Relaxed structures: Sc3ZrO6

In Sc3ZrO6, a fraction x of the Zr atoms was replaced by Hf. Every composition used one cell of 20 atoms with 2 of these sites, and the atoms and the lattice relaxed.

Sc3ZrO6 (P21/m), relaxed in PBEsol:
{"group": "P2_1/m", "cell": {"a": 8.458, "b": 3.101, "c": 8.677, "beta": 107.01}, "sites": [["O", "2e", 0.0316, 0.75, 0.3926], ["O", "2e", 0.0965, 0.75, 0.9334], ["O", "2e", 0.2399, 0.25, 0.277], ["O", "2e", 0.3137, 0.25, 0.7533], ["O", "2e", 0.3857, 0.75, 0.5357], ["O", "2e", 0.4211, 0.25, 0.0934], ["Sc", "2e", 0.0681, 0.75, 0.169], ["Sc", "2e", 0.1783, 0.25, 0.5094], ["Sc", "2e", 0.3306, 0.75, 0.9172], ["Zr", "2e", 0.4512, 0.75, 0.308]]}

Sc3ZrO6 (P21/m), relaxed in HSE06:
{"group": "P2_1/m", "cell": {"a": 8.493, "b": 3.103, "c": 8.723, "beta": 106.82}, "sites": [["O", "2e", 0.032, 0.75, 0.3931], ["O", "2e", 0.0973, 0.75, 0.9336], ["O", "2e", 0.236, 0.25, 0.2742], ["O", "2e", 0.3136, 0.25, 0.7528], ["O", "2e", 0.3831, 0.75, 0.5329], ["O", "2e", 0.4206, 0.25, 0.0908], ["Sc", "2e", 0.0666, 0.75, 0.169], ["Sc", "2e", 0.1784, 0.25, 0.5083], ["Sc", "2e", 0.3317, 0.75, 0.9163], ["Zr", "2e", 0.4513, 0.75, 0.3094]]}

Sc6HfZrO12 (Pm), relaxed in PBEsol:
{"group": "Pm", "cell": {"a": 8.449, "b": 3.103, "c": 8.66, "beta": 107.06}, "sites": [["Hf", "1b", 0.4507, 0.5, 0.3076], ["O", "1a", 0.2443, 0, 0.279], ["O", "1a", 0.314, 0, 0.7542], ["O", "1a", 0.4223, 0, 0.0972], ["O", "1a", 0.6096, 0, 0.4606], ["O", "1a", 0.9046, 0, 0.0672], ["O", "1a", 0.9676, 0, 0.6066], ["O", "1b", 0.0322, 0.5, 0.3921], ["O", "1b", 0.0957, 0.5, 0.9324], ["O", "1b", 0.3858, 0.5, 0.5352], ["O", "1b", 0.579, 0.5, 0.9073], ["O", "1b", 0.6849, 0.5, 0.247], ["O", "1b", 0.7585, 0.5, 0.7206], ["Sc", "1a", 0.1787, 0, 0.5099], ["Sc", "1a", 0.6707, 0, 0.0831], ["Sc", "1a", 0.9309, 0, 0.8307], ["Sc", "1b", 0.0698, 0.5, 0.1687], ["Sc", "1b", 0.3307, 0.5, 0.9187], ["Sc", "1b", 0.8219, 0.5, 0.4897], ["Zr", "1a", 0.548, 0, 0.6922]]}

Sc6HfZrO12 (Pm), relaxed in HSE06:
{"group": "Pm", "cell": {"a": 8.481, "b": 3.107, "c": 8.703, "beta": 106.89}, "sites": [["Hf", "1b", 0.4503, 0.5, 0.3087], ["O", "1a", 0.241, 0, 0.2767], ["O", "1a", 0.3136, 0, 0.754], ["O", "1a", 0.4222, 0, 0.0948], ["O", "1a", 0.6118, 0, 0.4629], ["O", "1a", 0.9038, 0, 0.0667], ["O", "1a", 0.9666, 0, 0.6058], ["O", "1b", 0.0329, 0.5, 0.3927], ["O", "1b", 0.0963, 0.5, 0.9321], ["O", "1b", 0.3832, 0.5, 0.533], ["O", "1b", 0.5794, 0.5, 0.9099], ["O", "1b", 0.6856, 0.5, 0.2474], ["O", "1b", 0.762, 0.5, 0.7232], ["Sc", "1a", 0.1787, 0, 0.509], ["Sc", "1a", 0.67, 0, 0.0842], ["Sc", "1a", 0.9321, 0, 0.8306], ["Sc", "1b", 0.0694, 0.5, 0.1687], ["Sc", "1b", 0.3319, 0.5, 0.9181], ["Sc", "1b", 0.8214, 0.5, 0.4905], ["Zr", "1a", 0.5478, 0, 0.6908]]}

Sc3HfO6 (P21/m), relaxed in r2SCAN:
{"group": "P2_1/m", "cell": {"a": 8.482, "b": 3.12, "c": 8.688, "beta": 107.11}, "sites": [["Hf", "2e", 0.4512, 0.75, 0.308], ["O", "2e", 0.0338, 0.75, 0.3933], ["O", "2e", 0.0949, 0.75, 0.9317], ["O", "2e", 0.2456, 0.25, 0.2814], ["O", "2e", 0.3152, 0.25, 0.7539], ["O", "2e", 0.3908, 0.75, 0.539], ["O", "2e", 0.4225, 0.25, 0.0962], ["Sc", "2e", 0.0708, 0.75, 0.1691], ["Sc", "2e", 0.1786, 0.25, 0.5109], ["Sc", "2e", 0.3296, 0.75, 0.9178]]}

Sc3HfO6 (P21/m), relaxed in PBEsol:
{"group": "P2_1/m", "cell": {"a": 8.441, "b": 3.104, "c": 8.643, "beta": 107.08}, "sites": [["Hf", "2e", 0.4514, 0.75, 0.3075], ["O", "2e", 0.0331, 0.75, 0.3929], ["O", "2e", 0.0945, 0.75, 0.9315], ["O", "2e", 0.2459, 0.25, 0.2813], ["O", "2e", 0.3153, 0.25, 0.754], ["O", "2e", 0.3904, 0.75, 0.5388], ["O", "2e", 0.4222, 0.25, 0.0966], ["Sc", "2e", 0.0711, 0.75, 0.169], ["Sc", "2e", 0.1785, 0.25, 0.5109], ["Sc", "2e", 0.3295, 0.75, 0.9184]]}

Sc3HfO6 (P21/m), relaxed in HSE06:
{"group": "P2_1/m", "cell": {"a": 8.469, "b": 3.112, "c": 8.681, "beta": 106.94}, "sites": [["Hf", "2e", 0.4512, 0.75, 0.3084], ["O", "2e", 0.0342, 0.75, 0.3938], ["O", "2e", 0.0951, 0.75, 0.9317], ["O", "2e", 0.2431, 0.25, 0.2794], ["O", "2e", 0.3147, 0.25, 0.7538], ["O", "2e", 0.3884, 0.75, 0.5372], ["O", "2e", 0.4221, 0.25, 0.0942], ["Sc", "2e", 0.0706, 0.75, 0.1691], ["Sc", "2e", 0.1788, 0.25, 0.5102], ["Sc", "2e", 0.3302, 0.75, 0.9178]]}
